Computed properties of TiRu2NiSi4 (Pm)

This crystal was modelled from HfPt2NiSi4 (Pm; itself made from PtSi by substitution) by replacing Pt by Ru, then replacing Hf by Ti.

How was it computed?
PBEsol: plane-wave DFT (VASP), gave the structure
r2SCAN: meta-GGA DFT (VASP), at the PBEsol geometry

Computing times, on virtual CPUs of a shared Intel Xeon server
Method | k-points | One run
PBEsol (VASP) | 6×13×7 | 2.6 min on 2 CPUs
r2SCAN (VASP) | 6×13×7 | 3.5 min on 6 CPUs
One run is the wall time to compute the 8-atom cell from scratch, at fixed geometry with those k-points, plus any analysis of its bands, orbitals and charges, which differs between methods.

The properties listed below are for a state with no moment on Ni. The density of states is a broadened average over interpolated bands, and can be 20% or more from the value at the Fermi level itself. A review of the runs doubts the density of states, as the average over energy may be far from the value at the Fermi level itself, and can even change the other way.

Where are the atoms?
The crystal is monoclinic (Pm). Its primitive cell in POSCAR format:
TiRu2NiSi4
1.0
5.6533 0 -0.0801
0 3.0064 0
0.1105 0 6.3398
Si Ni Ti Ru
4 1 1 2
Direct
0.6733 0 0.0802
0.3412 0.5 0.9592
0.184 0 0.4327
0.8116 0.5 0.5361
0.4889 0.5 0.3109
0.0018 0 0.8057
0.5016 0 0.7046
0.9977 0.5 0.1706

What does the calculation predict?
Formation energy (eV/atom): PBEsol gives −0.571
Volume per atom (Å³): PBEsol gives 13.47
Density of states at E_F (states/eV per atom): PBEsol gives 0.48, r2SCAN gives 0.40

It has no band gap in PBEsol. The machine-learned potential SevenNet-0 has no result, as it relaxes the parent to another structure.